Relaxed structures from a DFT study of interstitial As in WSe2 (P63/mmc)

They can include metastable forms and reference structures, such as a clean host or a free molecule. Learned potentials proposed many of the starting structures, and made any amorphous part.

A periodic cell (AsSe36W18, charge +3), relaxed in DD-RSH-CAM:
55
Lattice="9.9001 0 0 4.95 8.5737 0 0 0 13.1509" pbc="T T T"
Se 1.656 0.963 1.727
Se 4.954 0.961 1.695
Se 8.242 0.963 1.727
Se 3.308 3.819 1.696
Se 6.601 3.82 1.682
Se 9.901 3.829 1.692
Se 4.951 6.656 1.72
Se 8.26 6.669 1.691
Se 11.545 6.669 1.694
W 8.239 4.761 3.349
W 11.552 4.761 3.349
W 9.897 7.625 3.349
W 3.326 1.923 3.354
W 6.57 1.93 3.354
W 9.895 1.925 3.36
W 4.954 4.731 3.363
W 6.611 7.61 3.359
W 13.182 7.611 3.363
Se 1.662 0.963 4.996
Se 4.954 0.963 5.017
Se 8.241 0.964 5
Se 3.308 3.813 5.022
Se 6.601 3.814 5.026
Se 9.902 3.824 5.007
Se 4.953 6.663 5.005
Se 8.256 6.671 5.008
Se 11.548 6.67 5.011
Se 3.303 1.904 8.134
Se 6.594 1.903 8.136
Se 9.897 1.91 8.139
Se 4.948 4.75 8.137
Se 8.249 4.759 8.119
Se 11.541 4.76 8.123
Se 6.608 7.61 8.143
Se 9.895 7.611 8.127
Se 13.187 7.61 8.149
W 4.954 0.948 9.795
W 1.667 0.963 9.781
W 8.24 0.965 9.785
W 3.297 3.813 9.795
W 6.61 3.812 9.795
W 9.896 3.841 9.781
W 4.956 6.648 9.784
W 8.278 6.644 9.79
W 11.522 6.65 9.79
Se 9.901 1.917 11.425
Se 11.541 4.754 11.449
Se 6.609 7.613 11.418
Se 9.895 7.613 11.449
Se 13.193 7.612 11.414
Se 3.305 1.905 11.45
Se 6.59 1.905 11.453
Se 4.949 4.745 11.453
Se 8.248 4.753 11.462
As 14.844 8.57 13.149

A periodic cell (AsSe36W18, charge +2, net moment 1 μB), relaxed in DD-RSH-CAM:
55
Lattice="9.9001 0 0 4.95 8.5737 0 0 0 13.1509" pbc="T T T"
Se 4.939 0.96 1.73
Se 3.3 3.806 1.73
Se 6.589 3.81 1.707
Se 9.896 3.812 1.724
Se 4.963 6.679 1.743
Se 8.244 6.67 1.721
Se 11.539 6.665 1.719
Se 1.71 0.999 1.8
Se 8.266 0.968 1.754
W 3.335 1.929 3.428
W 6.574 1.916 3.377
W 9.91 1.919 3.407
W 4.945 4.741 3.381
W 8.229 4.754 3.369
W 11.545 4.757 3.376
W 6.612 7.627 3.399
W 9.889 7.618 3.375
W 13.182 7.612 3.381
Se 8.24 0.956 5.026
Se 6.589 3.808 5.037
Se 9.89 3.827 5.034
Se 4.947 6.666 5.025
Se 8.251 6.659 5.031
Se 11.541 6.666 5.027
Se 4.972 0.945 5.053
Se 1.666 0.963 5.058
Se 3.305 3.838 5.059
Se 3.309 1.907 8.118
Se 6.599 1.915 8.113
Se 9.903 1.908 8.119
Se 4.96 4.747 8.11
Se 11.545 4.736 8.085
Se 8.261 4.765 8.107
Se 6.61 7.618 8.119
Se 9.878 7.629 8.092
Se 13.184 7.611 8.086
W 8.238 0.947 9.745
W 11.514 6.644 9.716
W 4.939 6.655 9.738
W 1.668 0.962 9.764
W 4.961 0.955 9.77
W 3.305 3.816 9.768
W 6.62 3.82 9.775
W 9.905 3.832 9.763
W 8.275 6.658 9.767
Se 13.139 7.575 11.344
Se 3.311 1.909 11.425
Se 6.606 1.903 11.423
Se 9.887 1.895 11.402
Se 4.953 4.761 11.42
Se 8.261 4.764 11.437
Se 11.55 4.768 11.414
Se 6.583 7.606 11.39
Se 9.911 7.614 11.414
As 9.898 -0.001 13.148

A periodic cell (AsSe36W18, charge +1, net moment 2 μB), relaxed in DD-RSH-CAM:
55
Lattice="9.9001 0 0 4.95 8.5737 0 0 0 13.1509" pbc="T T T"
Se 3.313 3.8 1.745
Se 6.593 3.802 1.733
Se 9.9 3.803 1.737
Se 8.252 6.666 1.732
Se 11.545 6.664 1.732
Se 1.708 0.998 1.805
Se 4.952 0.963 1.757
Se 8.214 0.994 1.784
Se 4.953 6.687 1.756
W 3.335 1.924 3.445
W 6.567 1.928 3.435
W 9.899 1.91 3.417
W 4.955 4.746 3.398
W 8.236 4.753 3.384
W 11.55 4.75 3.385
W 6.616 7.626 3.404
W 9.892 7.611 3.39
W 13.175 7.625 3.396
Se 9.898 3.821 5.043
Se 4.95 6.675 5.032
Se 8.255 6.657 5.042
Se 11.543 6.657 5.039
Se 4.958 0.93 5.08
Se 1.663 0.958 5.065
Se 8.242 0.957 5.057
Se 3.308 3.837 5.068
Se 6.595 3.829 5.067
Se 3.306 1.916 8.105
Se 6.595 1.917 8.102
Se 9.9 1.899 8.112
Se 8.255 4.745 8.077
Se 11.541 4.736 8.076
Se 4.951 4.753 8.101
Se 6.607 7.617 8.087
Se 9.891 7.643 8.064
Se 13.187 7.616 8.079
W 1.675 0.949 9.748
W 8.233 0.947 9.74
W 9.895 3.828 9.746
W 8.283 6.645 9.709
W 11.515 6.649 9.699
W 4.951 6.664 9.727
W 4.958 0.962 9.755
W 3.299 3.823 9.759
W 6.614 3.821 9.76
Se 13.142 7.576 11.34
Se 3.305 1.91 11.412
Se 6.598 1.908 11.412
Se 9.896 1.887 11.388
Se 4.949 4.77 11.408
Se 8.257 4.771 11.411
Se 11.537 4.774 11.399
Se 6.636 7.58 11.36
Se 9.897 7.611 11.387
As 0.001 0.001 13.147

A periodic cell (AsSe36W18, net moment 1 μB), relaxed in DD-RSH-CAM:
55
Lattice="9.9001 0 0 4.95 8.5737 0 0 0 13.1509" pbc="T T T"
Se 1.657 0.944 1.486
Se 4.945 0.935 1.507
Se 8.24 0.938 1.49
Se 3.329 3.798 1.487
Se 6.583 3.795 1.488
Se 9.902 3.817 1.482
Se 4.955 6.639 1.494
Se 8.258 6.678 1.476
Se 11.539 6.675 1.474
W 3.297 1.897 3.143
W 6.582 1.897 3.142
W 9.895 1.887 3.122
W 8.211 4.782 3.109
W 11.585 4.777 3.106
W 6.607 7.594 3.125
W 13.19 7.58 3.123
W 4.951 4.74 3.159
W 9.893 7.598 3.156
Se 8.216 0.894 4.739
Se 9.906 3.905 4.665
Se 1.672 0.908 4.75
Se 4.945 0.944 4.807
Se 3.298 3.806 4.807
Se 6.612 3.802 4.81
Se 4.954 6.658 4.798
Se 8.239 6.662 4.803
Se 11.56 6.656 4.8
Se 9.785 2.224 6.678
Se 3.281 1.883 8.387
Se 6.618 1.874 8.393
Se 11.529 4.748 8.394
Se 4.958 4.756 8.393
Se 8.27 4.75 8.395
Se 6.61 7.625 8.387
Se 9.894 7.603 8.405
Se 13.193 7.637 8.39
As 9.912 1.858 8.817
W 4.952 0.973 10.039
W 3.294 3.798 10.031
W 6.629 3.788 10.037
W 8.222 6.644 10.049
W 4.956 6.694 10.034
W 11.582 6.65 10.043
W 1.78 0.873 10.143
W 8.142 0.888 10.145
W 9.903 3.927 10.143
Se 3.354 1.93 11.736
Se 6.546 1.918 11.739
Se 9.907 1.889 11.713
Se 4.956 4.758 11.65
Se 8.202 4.776 11.74
Se 11.602 4.779 11.733
Se 6.601 7.55 11.741
Se 9.899 7.609 11.663
Se 13.197 7.558 11.737

A periodic cell (AsSe36W18, charge -1), relaxed in DD-RSH-CAM:
55
Lattice="9.9001 0 0 4.95 8.5737 0 0 0 13.1509" pbc="T T T"
Se 9.9 3.819 1.44
Se 1.675 0.935 1.462
Se 4.946 0.937 1.51
Se 8.226 0.929 1.462
Se 3.335 3.789 1.476
Se 6.569 3.782 1.474
Se 4.953 6.642 1.497
Se 8.258 6.693 1.456
Se 11.543 6.687 1.459
W 3.288 1.894 3.142
W 6.597 1.886 3.14
W 9.894 1.865 3.069
W 4.95 4.734 3.149
W 8.198 4.789 3.066
W 11.591 4.782 3.069
W 6.613 7.604 3.116
W 9.895 7.594 3.145
W 13.184 7.598 3.117
Se 9.897 3.882 4.572
Se 1.636 0.927 4.752
Se 4.949 0.939 4.8
Se 8.263 0.922 4.75
Se 3.285 3.809 4.795
Se 6.623 3.801 4.794
Se 4.954 6.663 4.782
Se 8.24 6.653 4.785
Se 11.561 6.65 4.786
Se 9.898 2.527 6.714
Se 3.269 1.875 8.4
Se 6.621 1.865 8.4
Se 4.951 4.745 8.401
Se 8.295 4.728 8.436
Se 11.501 4.733 8.439
Se 6.607 7.61 8.407
Se 9.889 7.587 8.424
Se 13.188 7.62 8.406
As 9.905 1.858 8.786
W 4.948 0.962 10.047
W 3.294 3.794 10.048
W 6.62 3.782 10.049
W 4.951 6.673 10.048
W 8.16 0.879 10.148
W 8.22 6.635 10.075
W 11.577 6.646 10.071
W 1.752 0.869 10.15
W 9.901 3.895 10.204
Se 3.346 1.916 11.736
Se 6.547 1.905 11.736
Se 9.9 1.862 11.743
Se 4.953 4.745 11.669
Se 6.59 7.545 11.75
Se 9.893 7.608 11.681
Se 13.203 7.552 11.748
Se 8.181 4.766 11.763
Se 11.613 4.774 11.76

A periodic cell (AsSe36W18, charge -3), relaxed in DD-RSH-CAM:
55
Lattice="9.9001 0 0 4.95 8.5737 0 0 0 13.1509" pbc="T T T"
Se 1.662 0.961 1.803
Se 4.955 0.988 1.792
Se 8.242 0.955 1.807
Se 3.33 3.812 1.801
Se 6.585 3.805 1.81
Se 9.905 3.796 1.781
Se 4.946 6.674 1.801
Se 8.238 6.682 1.78
Se 11.562 6.682 1.788
W 11.554 4.745 3.428
W 8.245 4.756 3.429
W 9.886 7.647 3.423
W 3.306 1.915 3.491
W 6.586 1.919 3.502
W 9.899 1.902 3.468
W 4.957 4.747 3.509
W 6.589 7.62 3.466
W 13.203 7.62 3.47
Se 1.653 0.954 5.117
Se 4.947 0.952 5.12
Se 8.254 0.958 5.117
Se 3.29 3.822 5.118
Se 6.626 3.824 5.123
Se 9.905 3.831 5.085
Se 4.952 6.676 5.122
Se 8.269 6.667 5.075
Se 11.522 6.662 5.073
Se 9.898 1.898 8.024
Se 8.224 4.751 8.021
Se 11.559 4.752 8.025
Se 6.595 7.615 8.027
Se 9.902 7.621 8.024
Se 13.197 7.619 8.026
Se 3.327 1.912 8.071
Se 6.581 1.906 8.069
Se 4.945 4.743 8.059
W 9.893 3.828 9.636
W 8.263 6.656 9.643
W 4.964 0.926 9.721
W 1.648 0.951 9.674
W 8.259 0.952 9.678
W 3.295 3.829 9.716
W 6.605 3.817 9.715
W 4.949 6.672 9.676
W 11.545 6.659 9.652
Se 9.904 1.903 11.338
Se 8.264 4.769 11.335
Se 11.521 4.763 11.344
Se 6.606 7.619 11.338
Se 13.189 7.613 11.344
Se 3.288 1.891 11.356
Se 6.612 1.89 11.364
Se 4.945 4.777 11.363
Se 9.895 7.585 11.352
As 14.848 8.573 13.148

A periodic cell (AsSe36W18, charge -2, net moment 1 μB), relaxed in DD-RSH-CAM:
55
Lattice="9.9001 0 0 4.95 8.5737 0 0 0 13.1509" pbc="T T T"
Se 1.684 0.979 1.82
Se 4.951 0.984 1.792
Se 8.247 0.96 1.801
Se 3.322 3.807 1.794
Se 6.582 3.802 1.795
Se 9.902 3.798 1.776
Se 4.949 6.673 1.799
Se 8.239 6.679 1.773
Se 11.552 6.676 1.776
W 11.548 4.747 3.424
W 8.24 4.755 3.419
W 9.884 7.635 3.421
W 13.193 7.62 3.449
W 3.315 1.922 3.498
W 6.586 1.916 3.486
W 9.911 1.903 3.462
W 4.952 4.746 3.486
W 6.602 7.633 3.456
Se 4.956 0.942 5.116
Se 1.658 0.957 5.119
Se 8.256 0.955 5.102
Se 3.289 3.833 5.116
Se 6.613 3.819 5.108
Se 9.898 3.83 5.08
Se 4.952 6.678 5.099
Se 8.263 6.663 5.072
Se 11.525 6.66 5.069
Se 9.898 1.895 8.046
Se 11.561 4.741 8.028
Se 8.237 4.755 8.037
Se 6.593 7.619 8.043
Se 9.893 7.631 8.028
Se 13.191 7.616 8.025
Se 3.325 1.913 8.075
Se 6.587 1.911 8.072
Se 4.952 4.744 8.065
W 11.535 6.652 9.646
W 4.966 0.939 9.723
W 8.248 0.941 9.688
W 1.657 0.953 9.695
W 3.302 3.827 9.72
W 6.61 3.818 9.725
W 9.898 3.828 9.658
W 4.939 6.67 9.682
W 8.263 6.658 9.658
Se 9.9 1.902 11.344
Se 8.268 4.772 11.35
Se 11.528 4.767 11.35
Se 6.603 7.614 11.343
Se 13.165 7.594 11.325
Se 3.297 1.898 11.368
Se 6.611 1.895 11.371
Se 4.948 4.776 11.368
Se 9.899 7.59 11.352
As -0.001 -0.001 13.148

A periodic cell (AsSe36W18, charge +1), relaxed in DD-RSH-CAM:
55
Lattice="9.9001 0 0 4.95 8.5737 0 0 0 13.1509" pbc="T T T"
As 2.793 2.244 0.168
Se 4.962 0.939 1.818
Se 8.244 0.947 1.787
Se 6.626 3.804 1.779
Se 9.913 3.81 1.769
Se 4.977 6.658 1.783
Se 8.277 6.656 1.779
Se 11.545 6.675 1.783
Se 1.593 0.889 1.863
Se 3.327 3.901 1.898
W 6.598 1.895 3.447
W 8.27 4.747 3.432
W 13.21 7.595 3.429
W 3.312 1.888 3.475
W 9.872 1.926 3.452
W 5.013 4.775 3.467
W 11.51 4.777 3.465
W 6.622 7.561 3.462
W 9.911 7.615 3.458
Se 1.641 0.936 5.088
Se 4.963 0.95 5.114
Se 8.251 0.929 5.086
Se 3.316 3.828 5.091
Se 6.64 3.8 5.104
Se 9.9 3.807 5.112
Se 8.278 6.641 5.104
Se 4.962 6.67 5.111
Se 11.563 6.68 5.101
Se 11.523 4.777 8.048
Se 3.313 1.895 8.052
Se 6.639 1.92 8.056
Se 9.867 1.91 8.051
Se 4.997 4.779 8.057
Se 8.264 4.759 8.119
Se 6.6 7.574 8.055
Se 9.91 7.574 8.051
Se 13.205 7.611 8.104
W 1.585 0.908 9.654
W 5.045 0.897 9.667
W 8.256 0.966 9.736
W 6.605 3.801 9.746
W 9.936 3.793 9.745
W 3.309 3.899 9.656
W 4.978 6.657 9.741
W 8.265 6.691 9.743
W 11.539 6.654 9.732
Se 3.312 1.892 11.062
Se 6.599 1.889 11.395
Se 9.911 1.878 11.383
Se 4.947 4.751 11.39
Se 8.267 4.757 11.389
Se 11.572 4.757 11.392
Se 6.601 7.627 11.39
Se 9.916 7.62 11.396
Se 13.201 7.608 11.382
